Relaxed structures: SnNi2SeS2

In SnNi2SeS2, every Ni atom was replaced by Co, Zn or Pt. Each began in the structure of SnNi2SeS2, and the atoms and the lattice relaxed within its symmetry.

SnNi2SeS2 (C2/m), relaxed in r2SCAN:
{"group": "C2/m", "cell": {"a": 12.31, "b": 6.716, "c": 5.19, "beta": 91.78}, "sites": [["Ni", "2a", 0, 0, 0], ["Ni", "2b", 0, 0.5, 0], ["Ni", "4e", 0.25, 0.25, 0], ["S", "8j", 0.0912, 0.2552, 0.1986], ["Se", "4i", 0.175, 0, 0.7335], ["Sn", "4i", 0.1562, 0.5, 0.6257]]}

SnNi2SeS2 (C2/m), relaxed in r2SCAN+rVV10:
{"group": "C2/m", "cell": {"a": 12.185, "b": 6.722, "c": 5.11, "beta": 91.3}, "sites": [["Ni", "2a", 0, 0, 0], ["Ni", "2b", 0, 0.5, 0], ["Ni", "4e", 0.25, 0.25, 0], ["S", "8j", 0.0901, 0.2567, 0.2074], ["Se", "4i", 0.1719, 0, 0.7358], ["Sn", "4i", 0.1574, 0.5, 0.6312]]}

SnCo2SeS2 (C2/m), unstable to distortion according to a learned potential, relaxed in PBEsol:
{"group": "C2/m", "cell": {"a": 11.721, "b": 6.631, "c": 5.021, "beta": 91.06}, "sites": [["Co", "2a", 0, 0, 0], ["Co", "2b", 0, 0.5, 0], ["Co", "4e", 0.25, 0.25, 0], ["S", "8j", 0.0884, 0.2567, 0.2152], ["Se", "4i", 0.1677, 0, 0.7423], ["Sn", "4i", 0.1614, 0.5, 0.6566]]}

SnCo2SeS2 (C2/m), unstable to distortion according to a learned potential, relaxed in r2SCAN+rVV10:
{"group": "C2/m", "cell": {"a": 11.796, "b": 6.681, "c": 5.039, "beta": 90.75}, "sites": [["Co", "2a", 0, 0, 0], ["Co", "2b", 0, 0.5, 0], ["Co", "4e", 0.25, 0.25, 0], ["S", "8j", 0.0882, 0.2589, 0.219], ["Se", "4i", 0.1691, 0, 0.7435], ["Sn", "4i", 0.1621, 0.5, 0.6555]]}

SnZn2SeS2 (C2/m), unstable to distortion according to a learned potential, relaxed in PBEsol:
{"group": "C2/m", "cell": {"a": 12.911, "b": 7.01, "c": 5.596, "beta": 91.64}, "sites": [["S", "8j", 0.088, 0.257, 0.7849], ["Se", "4i", 0.1763, 0, 0.2718], ["Sn", "4i", 0.1462, 0.5, 0.462], ["Zn", "2a", 0, 0, 0], ["Zn", "2b", 0, 0.5, 0], ["Zn", "4e", 0.25, 0.25, 0]]}

SnZn2SeS2 (C2/m), unstable to distortion according to a learned potential, relaxed in r2SCAN+rVV10:
{"group": "C2/m", "cell": {"a": 12.979, "b": 7.072, "c": 5.663, "beta": 91.14}, "sites": [["S", "8j", 0.0883, 0.2581, 0.7856], ["Se", "4i", 0.1762, 0, 0.2666], ["Sn", "4i", 0.1488, 0.5, 0.4727], ["Zn", "2a", 0, 0, 0], ["Zn", "2b", 0, 0.5, 0], ["Zn", "4e", 0.25, 0.25, 0]]}

SnPt2SeS2 (C2/m), relaxed in r2SCAN+rVV10:
{"group": "C2/m", "cell": {"a": 13.463, "b": 7.073, "c": 5.178, "beta": 94.39}, "sites": [["Pt", "2a", 0, 0, 0], ["Pt", "2b", 0, 0.5, 0], ["Pt", "4e", 0.25, 0.25, 0], ["S", "8j", 0.0956, 0.2486, 0.1898], ["Se", "4i", 0.1879, 0, 0.6937], ["Sn", "4i", 0.1525, 0.5, 0.6321]]}

SnZn2SeS2 (C2/m), held on the lattice of SnNi2SeS2, relaxed in r2SCAN:
{"group": "C2/m", "cell": {"a": 12.294, "b": 6.722, "c": 5.182, "beta": 91.67}, "sites": [["S", "8j", 0.0865, 0.2549, 0.2469], ["Se", "4i", 0.1692, 0, 0.7179], ["Sn", "4i", 0.1564, 0.5, 0.5765], ["Zn", "2a", 0, 0, 0], ["Zn", "2b", 0, 0.5, 0], ["Zn", "4e", 0.25, 0.25, 0]]}

SnZn2SeS2 (C2/m), held on the lattice of SnNi2SeS2, relaxed in PBEsol:
{"group": "C2/m", "cell": {"a": 12.104, "b": 6.708, "c": 5.04, "beta": 91.63}, "sites": [["S", "8j", 0.0859, 0.2541, 0.2545], ["Se", "4i", 0.1668, 0, 0.7099], ["Sn", "4i", 0.1563, 0.5, 0.5941], ["Zn", "2a", 0, 0, 0], ["Zn", "2b", 0, 0.5, 0], ["Zn", "4e", 0.25, 0.25, 0]]}

SnZn2SeS2 (C2/m), held on the lattice of SnNi2SeS2, relaxed in r2SCAN+rVV10:
{"group": "C2/m", "cell": {"a": 12.188, "b": 6.722, "c": 5.109, "beta": 91.31}, "sites": [["S", "8j", 0.0858, 0.2549, 0.2509], ["Se", "4i", 0.1686, 0, 0.7159], ["Sn", "4i", 0.1561, 0.5, 0.5828], ["Zn", "2a", 0, 0, 0], ["Zn", "2b", 0, 0.5, 0], ["Zn", "4e", 0.25, 0.25, 0]]}
